Relaxed structures: InGaSe2

In InGaSe2, a fraction x of the Ga atoms was replaced by Al. Every composition used one cell of 8 atoms with 2 of these sites, and the atoms and the lattice relaxed.

InGaSe2 (I4/mcm), relaxed in LDA (GPAW):
{"group": "I4/mcm", "cell": {"a": 7.975, "c": 5.99}, "sites": [["Ga", "4b", 0, 0.5, 0.25], ["In", "4c", 0, 0, 0], ["Se", "8h", 0.1676, 0.3324, 0.5]]}

InGaSe2 (I4/mcm), relaxed in SCAN+rVV10 (VASP):
{"group": "I4/mcm", "cell": {"a": 8.194, "c": 6.044}, "sites": [["Ga", "4b", 0, 0.5, 0.25], ["In", "4c", 0, 0, 0], ["Se", "8h", 0.1625, 0.3375, 0.5]]}

InGaSe2 (I4/mcm), relaxed in MS2 (VASP):
{"group": "I4/mcm", "cell": {"a": 8.16, "c": 6.059}, "sites": [["Ga", "4b", 0, 0.5, 0.25], ["In", "4c", 0, 0, 0], ["Se", "8h", 0.1625, 0.3375, 0.5]]}

InGaSe2 (I4/mcm), relaxed in HSE06 (our DFT code):
{"group": "I4/mcm", "cell": {"a": 8.251, "c": 6.098}, "sites": [["Ga", "4b", 0, 0.5, 0.25], ["In", "4c", 0, 0, 0], ["Se", "8h", 0.1605, 0.3395, 0.5]]}

In2AlGaSe4 (I-42m), relaxed in r2SCAN (our DFT code):
{"group": "I-42m", "cell": {"a": 8.243, "c": 6.063}, "sites": [["Al", "2b", 0, 0, 0.5], ["Ga", "2a", 0, 0, 0], ["In", "4d", 0, 0.5, 0.25], ["Se", "8i", 0.16, 0.16, 0.7475]]}

In2AlGaSe4 (I-42m), relaxed in PBEsol (our DFT code):
{"group": "I-42m", "cell": {"a": 8.115, "c": 6.027}, "sites": [["Al", "2b", 0, 0, 0.5], ["Ga", "2a", 0, 0, 0], ["In", "4d", 0, 0.5, 0.25], ["Se", "8i", 0.1639, 0.1639, 0.7477]]}

In2AlGaSe4 (I-42m), relaxed in LDA (GPAW):
{"group": "I-42m", "cell": {"a": 7.992, "c": 5.963}, "sites": [["Al", "2b", 0, 0, 0.5], ["Ga", "2a", 0, 0, 0], ["In", "4d", 0, 0.5, 0.25], ["Se", "8i", 0.1661, 0.1661, 0.7469]]}

In2AlGaSe4 (I-42m), relaxed in SCAN+rVV10 (VASP):
{"group": "I-42m", "cell": {"a": 8.204, "c": 6.016}, "sites": [["Al", "2b", 0, 0, 0.5], ["Ga", "2a", 0, 0, 0], ["In", "4d", 0, 0.5, 0.25], ["Se", "8i", 0.1613, 0.1613, 0.7469]]}

In2AlGaSe4 (I-42m), relaxed in MS2 (VASP):
{"group": "I-42m", "cell": {"a": 8.171, "c": 6.047}, "sites": [["Al", "2b", 0, 0, 0.5], ["Ga", "2a", 0, 0, 0], ["In", "4d", 0, 0.5, 0.25], ["Se", "8i", 0.1613, 0.1613, 0.7474]]}

In2AlGaSe4 (I-42m), relaxed in HSE06 (our DFT code):
{"group": "I-42m", "cell": {"a": 8.26, "c": 6.059}, "sites": [["Al", "2b", 0, 0, 0.5], ["Ga", "2a", 0, 0, 0], ["In", "4d", 0, 0.5, 0.25], ["Se", "8i", 0.1597, 0.1597, 0.7472]]}

InAlSe2 (I4/mcm), relaxed in LDA (GPAW):
{"group": "I4/mcm", "cell": {"a": 8.001, "c": 5.95}, "sites": [["Al", "4b", 0, 0.5, 0.25], ["In", "4c", 0, 0, 0], ["Se", "8h", 0.1646, 0.3354, 0.5]]}

InAlSe2 (I4/mcm), relaxed in SCAN+rVV10 (VASP):
{"group": "I4/mcm", "cell": {"a": 8.21, "c": 6.003}, "sites": [["Al", "4b", 0, 0.5, 0.25], ["In", "4c", 0, 0, 0], ["Se", "8h", 0.16, 0.34, 0.5]]}

InAlSe2 (I4/mcm), relaxed in MS2 (VASP):
{"group": "I4/mcm", "cell": {"a": 8.178, "c": 6.046}, "sites": [["Al", "4b", 0, 0.5, 0.25], ["In", "4c", 0, 0, 0], ["Se", "8h", 0.16, 0.34, 0.5]]}

InAlSe2 (I4/mcm), relaxed in HSE06 (our DFT code):
{"group": "I4/mcm", "cell": {"a": 8.266, "c": 6.033}, "sites": [["Al", "4b", 0, 0.5, 0.25], ["In", "4c", 0, 0, 0], ["Se", "8h", 0.1586, 0.3414, 0.5]]}
